Crystal record: Y3Se2 (R-3c)

The starting structure is a calculated one from the Alexandria database (agm005217504).

r2SCAN: meta-GGA DFT (our DFT code), gave the structure
HSE06: hybrid DFT (our DFT code), at the r2SCAN geometry
PBEsol: plane-wave DFT (our DFT code), relaxed for itself
PET-OMat-S: machine-learned potential, relaxed for itself

Computing times, on virtual CPUs of a shared AMD EPYC server
Method | k-points | One run
r2SCAN (our DFT code) | 5×5×5 | 42 s on 1 CPU
r2SCAN (VASP) | 5×5×5 | not given
PBEsol (our DFT code) | 5×5×5 | 22 s on 1 CPU
r2SCAN+D3(BJ)-ATM (our DFT code) | 5×5×5 | 30 s on 1 CPU
rMS-RPBEl (VASP) | 5×5×5 | not given
HSE06 (our DFT code) | 5×5×5 | 47 s on 6 CPUs
HISS (our DFT code) | 5×5×5 | 42 s on 6 CPUs
PET-OMat-S | n/a | under 1 s on 1 CPU
One run is the wall time to compute the 10-atom cell from scratch, at fixed geometry with those k-points, plus any analysis of its bands, orbitals and charges, which differs between methods.

HSE06 tends to make a metal's bands too wide and its moments too large, so a GGA is often nearer to measurement. The density of states is a broadened average over interpolated bands, and can be 20% or more from the value at the Fermi level itself.

Formation energy (eV/atom): r2SCAN gives −1.527, PBEsol gives −1.393, PET-OMat-S gives −1.324
Volume per atom (Å³): r2SCAN gives 27.33, PBEsol gives 26.32, PET-OMat-S gives 27.38
Bulk modulus (GPa): PBEsol gives 71
Density of states at E_F (states/eV per atom): r2SCAN gives 0.76, HSE06 gives 0.63, PBEsol gives 0.83
Shear modulus (GPa): PBEsol gives 20
Debye temperature from elasticity (K): PBEsol gives 218
Highest phonon at Γ (cm⁻¹): PBEsol gives 230, PET-OMat-S gives 211

It has no band gap in r2SCAN, and the states at the Fermi level are mainly Y d. It has none in HSE06 or HISS either.

At 0 K, PBEsol finds no imaginary vibration at the zone centre, though PET-OMat-S finds it unstable, with imaginary vibration at the zone centre (down to 50i cm⁻¹).

The crystal is trigonal (R-3c). Its primitive cell in fractional coordinates:
a, b, c = 7.71, 7.71, 7.71 Å; α, β, γ = 53.3°, 53.3°, 53.3°
Se 0.663 0.663 0.663
Se 0.337 0.337 0.337
Se 0.837 0.837 0.837
Se 0.163 0.163 0.163
Y 0.0808 0.4192 0.75
Y 0.9192 0.5808 0.25
Y 0.75 0.0808 0.4192
Y 0.25 0.9192 0.5808
Y 0.4192 0.75 0.0808
Y 0.5808 0.25 0.9192